Relaxed structures: Ge3Si5

In Ge3Si5, one Si atom in 20 (site 1 of 5) was replaced by B, P or As. All runs used one cell of 32 atoms, in which the atoms and the lattice relaxed.

Ge3Si5 (R3m), relaxed in rSCAN (VASP):
{"group": "R3m", "cell": {"a": 3.908, "c": 38.244}, "sites": [["Ge", "3a", 0, 0, 0.4379], ["Ge", "3a", 0, 0, 0.6258], ["Ge", "3a", 0, 0, 0.9364], ["Si", "3a", 0, 0, 0.1258], ["Si", "3a", 0, 0, 0.1872], ["Si", "3a", 0, 0, 0.3749], ["Si", "3a", 0, 0, 0.6886], ["Si", "3a", 0, 0, 0.8736]]}

B substituting for Si (site 1 of 5) in Ge3Si5 (R3m), 1 in 20, relaxed in PBEsol (GPAW):
{"group": "R3m", "cell": {"a": 7.727, "c": 38.064}, "sites": [["B", "3a", 0, 0, 0.187], ["Ge", "3a", 0, 0, 0.4383], ["Ge", "3a", 0, 0, 0.6245], ["Ge", "3a", 0, 0, 0.9353], ["Ge", "9b", 0.0032, 0.5016, 0.9338], ["Ge", "9b", 0.1674, 0.3348, 0.9594], ["Ge", "9b", 0.1707, 0.3414, 0.7724], ["Si", "3a", 0, 0, 0.133], ["Si", "3a", 0, 0, 0.3755], ["Si", "3a", 0, 0, 0.6884], ["Si", "3a", 0, 0, 0.8725], ["Si", "9b", 0.0002, 0.5001, 0.6887], ["Si", "9b", 0.0045, 0.5022, 0.1878], ["Si", "9b", 0.0324, 0.5162, 0.8707], ["Si", "9b", 0.1673, 0.3346, 0.7092], ["Si", "9b", 0.1677, 0.3355, 0.4598]]}

P substituting for Si (site 1 of 5) in Ge3Si5 (R3m), 1 in 20, relaxed in PBEsol (GPAW):
{"group": "R3m", "cell": {"a": 7.823, "c": 37.959}, "sites": [["Ge", "3a", 0, 0, 0.0636], ["Ge", "3a", 0, 0, 0.3752], ["Ge", "3a", 0, 0, 0.5621], ["Ge", "9b", 0.1667, 0.3335, 0.8947], ["Ge", "9b", 0.1671, 0.3342, 0.7075], ["Ge", "9b", 0.168, 0.336, 0.3972], ["P", "3a", 0, 0, 0.8124], ["Si", "3a", 0, 0, 0.1266], ["Si", "3a", 0, 0, 0.3111], ["Si", "3a", 0, 0, 0.6253], ["Si", "3a", 0, 0, 0.8735], ["Si", "9b", 0.0001, 0.5001, 0.311], ["Si", "9b", 0.001, 0.5005, 0.625], ["Si", "9b", 0.0014, 0.5007, 0.127], ["Si", "9b", 0.0025, 0.5013, 0.8131], ["Si", "9b", 0.1672, 0.3344, 0.2079]]}

As substituting for Si (site 1 of 5) in Ge3Si5 (R3m), 1 in 20, relaxed in PBEsol (GPAW) (doubtful):
{"group": "R3m", "cell": {"a": 7.835, "c": 38.178}, "sites": [["As", "3a", 0, 0, 0.1878], ["Ge", "3a", 0, 0, 0.4376], ["Ge", "3a", 0, 0, 0.626], ["Ge", "3a", 0, 0, 0.9363], ["Ge", "9b", 0.0002, 0.5001, 0.9367], ["Ge", "9b", 0.0009, 0.5004, 0.6258], ["Ge", "9b", 0.0013, 0.5006, 0.438], ["Si", "3a", 0, 0, 0.1245], ["Si", "3a", 0, 0, 0.3746], ["Si", "3a", 0, 0, 0.6891], ["Si", "3a", 0, 0, 0.8734], ["Si", "9b", 0.0001, 0.5, 0.6888], ["Si", "9b", 0.001, 0.5005, 0.1254], ["Si", "9b", 0.1669, 0.3339, 0.7081], ["Si", "9b", 0.1676, 0.3352, 0.52], ["Si", "9b", 0.173, 0.3459, 0.2074]]}

As substituting for Si (site 1 of 5) in Ge3Si5 (R3m), 1 in 20, relaxed in rSCAN (VASP):
{"group": "R3m", "cell": {"a": 7.832, "c": 38.186}, "sites": [["As", "3a", 0, 0, 0.8123], ["Ge", "3a", 0, 0, 0.0637], ["Ge", "3a", 0, 0, 0.374], ["Ge", "3a", 0, 0, 0.5623], ["Ge", "9b", 0, 0.5, 0.0634], ["Ge", "9b", 0.167, 0.334, 0.7076], ["Ge", "9b", 0.1673, 0.3345, 0.8953], ["Si", "3a", 0, 0, 0.1266], ["Si", "3a", 0, 0, 0.3109], ["Si", "3a", 0, 0, 0.6254], ["Si", "3a", 0, 0, 0.8754], ["Si", "9b", 0.0006, 0.5003, 0.6252], ["Si", "9b", 0.0015, 0.5007, 0.8132], ["Si", "9b", 0.013, 0.5065, 0.126], ["Si", "9b", 0.1667, 0.3334, 0.6446], ["Si", "9b", 0.167, 0.334, 0.2078]]}
